Relaxed structures: W2MoCrN4

A uniaxial stress strained W2MoCrN4 along [11-20]. Positive strain is tensile. The atoms and the rest of the lattice relaxed, so that the only stress is the imposed one.

W2MoCrN4 (P-3m1), -0.75% uniaxial strain along [11-20], relaxed in PBEsol (GPAW) (doubtful):
{"group": "C2/m", "cell": {"a": 4.893, "b": 2.798, "c": 11.041, "beta": 90.01}, "sites": [["Cr", "2c", 0, 0, 0.5], ["Mo", "2a", 0, 0, 0], ["N", "4i", 0.1674, 0.5, 0.6175], ["N", "4i", 0.1675, 0.5, 0.8648], ["W", "4i", 0.0002, 0, 0.7409]]}

W2MoCrN4 (P-3m1), +0.75% uniaxial strain along [11-20], relaxed in PBEsol (GPAW) (doubtful):
{"group": "C2/m", "cell": {"a": 4.874, "b": 2.841, "c": 11.008, "beta": 90.01}, "sites": [["Cr", "2c", 0, 0, 0.5], ["Mo", "2a", 0, 0, 0], ["N", "4i", 0.1659, 0.5, 0.1352], ["N", "4i", 0.1659, 0.5, 0.3824], ["W", "4i", 0.0002, 0, 0.7409]]}

W2MoCrN4 (P-3m1), +1.5% uniaxial strain along [11-20], relaxed in PBEsol (GPAW) (doubtful):
{"group": "C2/m", "cell": {"a": 4.865, "b": 2.862, "c": 10.991, "beta": 90.03}, "sites": [["Cr", "2c", 0, 0, 0.5], ["Mo", "2a", 0, 0, 0], ["N", "4i", 0.1651, 0.5, 0.1352], ["N", "4i", 0.1652, 0.5, 0.3824], ["W", "4i", 0.0004, 0, 0.7409]]}

W2MoCrN4 (P-3m1), +1.5% uniaxial strain along [11-20], other dimensions held, relaxed in PBEsol (GPAW) (doubtful):
{"group": "C2/m", "cell": {"a": 4.883, "b": 2.862, "c": 11.025, "beta": 90.0}, "sites": [["Cr", "2c", 0, 0, 0.5], ["Mo", "2a", 0, 0, 0], ["N", "4i", 0.1655, 0.5, 0.8646], ["N", "4i", 0.1655, 0.5, 0.6178], ["W", "4i", 0.0003, 0, 0.2591]]}
